Relaxed structures: PtPdNi2SiGe3

A uniaxial stress strained PtPdNi2SiGe3 along [001]. Positive strain is tensile. Indices refer to the conventional cell of the ordered crystal (Pm). The atoms and the rest of the lattice relaxed, so that the only stress is the imposed one.

PtPdNi2SiGe3 (Pm), relaxed in optB88-vdW (CP2K):
{"group": "Pm", "cell": {"a": 5.622, "b": 3.573, "c": 6.074, "beta": 90.36}, "sites": [["Ge", "1a", 0.1753, 0, 0.4085], ["Ge", "1b", 0.2898, 0.5, 0.9201], ["Ge", "1b", 0.8294, 0.5, 0.5909], ["Ni", "1a", 0.998, 0, 0.8192], ["Ni", "1b", 0.9841, 0.5, 0.1828], ["Pd", "1b", 0.5103, 0.5, 0.2964], ["Pt", "1a", 0.5037, 0, 0.7027], ["Si", "1a", 0.7093, 0, 0.0794]]}

PtPdNi2SiGe3 (Pm), -0.8% uniaxial strain along [001], relaxed in r2SCAN (VASP):
{"group": "Pm", "cell": {"a": 5.523, "b": 3.524, "c": 5.935, "beta": 90.33}, "sites": [["Ge", "1a", 0.1706, 0, 0.4108], ["Ge", "1b", 0.2925, 0.5, 0.9203], ["Ge", "1b", 0.8332, 0.5, 0.5882], ["Ni", "1a", 0.0011, 0, 0.8178], ["Ni", "1b", 0.9847, 0.5, 0.1848], ["Pd", "1b", 0.5064, 0.5, 0.2981], ["Pt", "1a", 0.5053, 0, 0.7007], ["Si", "1a", 0.7061, 0, 0.0793]]}

PtPdNi2SiGe3 (Pm), -0.8% uniaxial strain along [001], relaxed in PBEsol (VASP):
{"group": "Pm", "cell": {"a": 5.503, "b": 3.518, "c": 5.882, "beta": 90.34}, "sites": [["Ge", "1a", 0.1705, 0, 0.4072], ["Ge", "1b", 0.2942, 0.5, 0.919], ["Ge", "1b", 0.8344, 0.5, 0.5904], ["Ni", "1a", 0.0028, 0, 0.82], ["Ni", "1b", 0.9827, 0.5, 0.183], ["Pd", "1b", 0.5045, 0.5, 0.3012], ["Pt", "1a", 0.507, 0, 0.6977], ["Si", "1a", 0.7039, 0, 0.0815]]}

PtPdNi2SiGe3 (Pm), -0.8% uniaxial strain along [001], relaxed in optB88-vdW (CP2K):
{"group": "Pm", "cell": {"a": 5.631, "b": 3.587, "c": 6.025, "beta": 90.28}, "sites": [["Ge", "1a", 0.1748, 0, 0.4074], ["Ge", "1b", 0.2899, 0.5, 0.919], ["Ge", "1b", 0.8299, 0.5, 0.5918], ["Ni", "1a", 0.999, 0, 0.8193], ["Ni", "1b", 0.9834, 0.5, 0.1829], ["Pd", "1b", 0.5098, 0.5, 0.2969], ["Pt", "1a", 0.5042, 0, 0.7023], ["Si", "1a", 0.709, 0, 0.0804]]}

PtPdNi2SiGe3 (Pm), -1.6% uniaxial strain along [001], relaxed in r2SCAN (VASP):
{"group": "Pm", "cell": {"a": 5.533, "b": 3.536, "c": 5.888, "beta": 90.28}, "sites": [["Ge", "1a", 0.1703, 0, 0.4096], ["Ge", "1b", 0.2925, 0.5, 0.9191], ["Ge", "1b", 0.8336, 0.5, 0.5892], ["Ni", "1a", 0.0014, 0, 0.8182], ["Ni", "1b", 0.9844, 0.5, 0.1844], ["Pd", "1b", 0.5064, 0.5, 0.2987], ["Pt", "1a", 0.5056, 0, 0.7003], ["Si", "1a", 0.7059, 0, 0.0805]]}

PtPdNi2SiGe3 (Pm), -1.6% uniaxial strain along [001], relaxed in PBEsol (VASP):
{"group": "Pm", "cell": {"a": 5.509, "b": 3.534, "c": 5.835, "beta": 90.28}, "sites": [["Ge", "1a", 0.1702, 0, 0.4057], ["Ge", "1b", 0.2942, 0.5, 0.9175], ["Ge", "1b", 0.8347, 0.5, 0.5918], ["Ni", "1a", 0.0033, 0, 0.8204], ["Ni", "1b", 0.9822, 0.5, 0.1827], ["Pd", "1b", 0.5042, 0.5, 0.3016], ["Pt", "1a", 0.5075, 0, 0.6974], ["Si", "1a", 0.7037, 0, 0.083]]}

PtPdNi2SiGe3 (Pm), -1.6% uniaxial strain along [001], relaxed in optB88-vdW (CP2K):
{"group": "Pm", "cell": {"a": 5.641, "b": 3.6, "c": 5.976, "beta": 90.21}, "sites": [["Ge", "1a", 0.1745, 0, 0.4063], ["Ge", "1b", 0.29, 0.5, 0.9178], ["Ge", "1b", 0.8303, 0.5, 0.5929], ["Ni", "1a", 0.9995, 0, 0.8194], ["Ni", "1b", 0.9828, 0.5, 0.1826], ["Pd", "1b", 0.5096, 0.5, 0.2975], ["Pt", "1a", 0.5047, 0, 0.702], ["Si", "1a", 0.7086, 0, 0.0815]]}

PtPdNi2SiGe3 (Pm), -2.4% uniaxial strain along [001], relaxed in r2SCAN (VASP):
{"group": "Pm", "cell": {"a": 5.54, "b": 3.551, "c": 5.84, "beta": 90.23}, "sites": [["Ge", "1a", 0.17, 0, 0.4079], ["Ge", "1b", 0.2924, 0.5, 0.9176], ["Ge", "1b", 0.8339, 0.5, 0.5907], ["Ni", "1a", 0.0018, 0, 0.8186], ["Ni", "1b", 0.984, 0.5, 0.1843], ["Pd", "1b", 0.5062, 0.5, 0.2991], ["Pt", "1a", 0.5059, 0, 0.6999], ["Si", "1a", 0.7057, 0, 0.0818]]}

PtPdNi2SiGe3 (Pm), -2.4% uniaxial strain along [001], relaxed in PBEsol (VASP):
{"group": "Pm", "cell": {"a": 5.517, "b": 3.55, "c": 5.788, "beta": 90.23}, "sites": [["Ge", "1a", 0.17, 0, 0.4041], ["Ge", "1b", 0.2941, 0.5, 0.9159], ["Ge", "1b", 0.835, 0.5, 0.5932], ["Ni", "1a", 0.0037, 0, 0.8208], ["Ni", "1b", 0.9818, 0.5, 0.1825], ["Pd", "1b", 0.5039, 0.5, 0.302], ["Pt", "1a", 0.5079, 0, 0.697], ["Si", "1a", 0.7036, 0, 0.0845]]}

PtPdNi2SiGe3 (Pm), -2.4% uniaxial strain along [001], relaxed in optB88-vdW (CP2K):
{"group": "Pm", "cell": {"a": 5.653, "b": 3.612, "c": 5.928, "beta": 90.15}, "sites": [["Ge", "1a", 0.1741, 0, 0.4051], ["Ge", "1b", 0.29, 0.5, 0.9166], ["Ge", "1b", 0.8307, 0.5, 0.5939], ["Ni", "1a", 0.0001, 0, 0.8197], ["Ni", "1b", 0.9823, 0.5, 0.1825], ["Pd", "1b", 0.5094, 0.5, 0.298], ["Pt", "1a", 0.5051, 0, 0.7016], ["Si", "1a", 0.7084, 0, 0.0826]]}

PtPdNi2SiGe3 (Pm), -2.4% uniaxial strain along [001], other dimensions held, relaxed in r2SCAN (VASP):
{"group": "Pm", "cell": {"a": 5.513, "b": 3.511, "c": 5.84, "beta": 90.36}, "sites": [["Ge", "1a", 0.1692, 0, 0.4089], ["Ge", "1b", 0.293, 0.5, 0.919], ["Ge", "1b", 0.8351, 0.5, 0.5895], ["Ni", "1a", 0.0023, 0, 0.8193], ["Ni", "1b", 0.9834, 0.5, 0.1837], ["Pd", "1b", 0.5054, 0.5, 0.2996], ["Pt", "1a", 0.5065, 0, 0.6992], ["Si", "1a", 0.7052, 0, 0.0808]]}

PtPdNi2SiGe3 (Pm), -2.4% uniaxial strain along [001], other dimensions held, relaxed in PBEsol (VASP):
{"group": "Pm", "cell": {"a": 5.494, "b": 3.504, "c": 5.788, "beta": 90.38}, "sites": [["Ge", "1a", 0.169, 0, 0.4055], ["Ge", "1b", 0.2946, 0.5, 0.9177], ["Ge", "1b", 0.8363, 0.5, 0.5916], ["Ni", "1a", 0.0041, 0, 0.8214], ["Ni", "1b", 0.9812, 0.5, 0.1818], ["Pd", "1b", 0.5034, 0.5, 0.3024], ["Pt", "1a", 0.5083, 0, 0.6965], ["Si", "1a", 0.703, 0, 0.083]]}

PtPdNi2SiGe3 (Pm), -2.4% uniaxial strain along [001], other dimensions held, relaxed in optB88-vdW (CP2K):
{"group": "Pm", "cell": {"a": 5.623, "b": 3.573, "c": 5.928, "beta": 90.35}, "sites": [["Ge", "1a", 0.173, 0, 0.4061], ["Ge", "1b", 0.2906, 0.5, 0.9181], ["Ge", "1b", 0.832, 0.5, 0.5927], ["Ni", "1a", 0.001, 0, 0.8203], ["Ni", "1b", 0.9815, 0.5, 0.1819], ["Pd", "1b", 0.5083, 0.5, 0.2985], ["Pt", "1a", 0.5057, 0, 0.701], ["Si", "1a", 0.7078, 0, 0.0816]]}
